Relaxed structures: HfZr2Cu

In HfZr2Cu, every Zr atom was replaced by Sc, Ti, Mn or Nb. Each began in the structure of HfZr2Cu, and the atoms and the lattice relaxed within its symmetry.

HfZr2Cu (P4/mmm), relaxed in PBEsol (VASP):
{"group": "P4/mmm", "cell": {"a": 3.137, "c": 7.852}, "sites": [["Cu", "1b", 0, 0, 0.5], ["Hf", "1a", 0, 0, 0], ["Zr", "2h", 0.5, 0.5, 0.2765]]}

HfZr2Cu (P4/mmm), relaxed in WC (GPAW):
{"group": "P4/mmm", "cell": {"a": 3.145, "c": 7.845}, "sites": [["Cu", "1b", 0, 0, 0.5], ["Hf", "1a", 0, 0, 0], ["Zr", "2h", 0.5, 0.5, 0.2769]]}

HfZr2Cu (P4/mmm), relaxed in MS-PBEl (VASP):
{"group": "P4/mmm", "cell": {"a": 3.168, "c": 7.909}, "sites": [["Cu", "1b", 0, 0, 0.5], ["Hf", "1a", 0, 0, 0], ["Zr", "2h", 0.5, 0.5, 0.2768]]}

HfSc2Cu (P4/mmm), relaxed in PBEsol (VASP):
{"group": "P4/mmm", "cell": {"a": 3.137, "c": 7.859}, "sites": [["Cu", "1b", 0, 0, 0.5], ["Hf", "1a", 0, 0, 0], ["Sc", "2h", 0.5, 0.5, 0.2833]]}

HfSc2Cu (P4/mmm), relaxed in WC (GPAW):
{"group": "P4/mmm", "cell": {"a": 3.143, "c": 7.85}, "sites": [["Cu", "1b", 0, 0, 0.5], ["Hf", "1a", 0, 0, 0], ["Sc", "2h", 0.5, 0.5, 0.2842]]}

HfSc2Cu (P4/mmm), relaxed in MS-PBEl (VASP):
{"group": "P4/mmm", "cell": {"a": 3.18, "c": 7.992}, "sites": [["Cu", "1b", 0, 0, 0.5], ["Hf", "1a", 0, 0, 0], ["Sc", "2h", 0.5, 0.5, 0.2856]]}

HfTi2Cu (P4/mmm), relaxed in WC (GPAW):
{"group": "P4/mmm", "cell": {"a": 2.994, "c": 7.376}, "sites": [["Cu", "1b", 0, 0, 0.5], ["Hf", "1a", 0, 0, 0], ["Ti", "2h", 0.5, 0.5, 0.2797]]}

HfTi2Cu (P4/mmm), relaxed in MS-PBEl (VASP):
{"group": "P4/mmm", "cell": {"a": 3.009, "c": 7.477}, "sites": [["Cu", "1b", 0, 0, 0.5], ["Hf", "1a", 0, 0, 0], ["Ti", "2h", 0.5, 0.5, 0.2798]]}

HfMn2Cu (P4/mmm), spin-polarized, unstable to distortion according to a learned potential, relaxed in WC (GPAW):
{"group": "P4/mmm", "cell": {"a": 3.121, "c": 5.757}, "sites": [["Cu", "1b", 0, 0, 0.5], ["Hf", "1a", 0, 0, 0], ["Mn", "2h", 0.5, 0.5, 0.2711]]}

HfNb2Cu (P4/mmm), relaxed in WC (GPAW):
{"group": "P4/mmm", "cell": {"a": 2.826, "c": 8.549}, "sites": [["Cu", "1b", 0, 0, 0.5], ["Hf", "1a", 0, 0, 0], ["Nb", "2h", 0.5, 0.5, 0.2791]]}

HfNb2Cu (P4/mmm), relaxed in r2SCAN (GPAW):
{"group": "P4/mmm", "cell": {"a": 2.858, "c": 8.568}, "sites": [["Cu", "1b", 0, 0, 0.5], ["Hf", "1a", 0, 0, 0], ["Nb", "2h", 0.5, 0.5, 0.2789]]}

HfNb2Cu (P4/mmm), relaxed in MS-PBEl (VASP):
{"group": "P4/mmm", "cell": {"a": 2.844, "c": 8.533}, "sites": [["Cu", "1b", 0, 0, 0.5], ["Hf", "1a", 0, 0, 0], ["Nb", "2h", 0.5, 0.5, 0.2793]]}

HfNb2Cu (P4/mmm), relaxed in LDA (SIESTA):
{"group": "P4/mmm", "cell": {"a": 2.781, "c": 8.493}, "sites": [["Cu", "1b", 0, 0, 0.5], ["Hf", "1a", 0, 0, 0], ["Nb", "2h", 0.5, 0.5, 0.2798]]}

HfNb2Cu (P4/mmm), held on the lattice of HfZr2Cu, relaxed in PBEsol (VASP):
{"group": "P4/mmm", "cell": {"a": 3.137, "c": 7.852}, "sites": [["Cu", "1b", 0, 0, 0.5], ["Hf", "1a", 0, 0, 0], ["Nb", "2h", 0.5, 0.5, 0.2811]]}

HfNb2Cu (P4/mmm), held on the lattice of HfZr2Cu, relaxed in WC (GPAW):
{"group": "P4/mmm", "cell": {"a": 3.144, "c": 7.846}, "sites": [["Cu", "1b", 0, 0, 0.5], ["Hf", "1a", 0, 0, 0], ["Nb", "2h", 0.5, 0.5, 0.2821]]}

HfNb2Cu (P4/mmm), held on the lattice of HfZr2Cu, relaxed in MS-PBEl (VASP):
{"group": "P4/mmm", "cell": {"a": 3.168, "c": 7.91}, "sites": [["Cu", "1b", 0, 0, 0.5], ["Hf", "1a", 0, 0, 0], ["Nb", "2h", 0.5, 0.5, 0.2817]]}
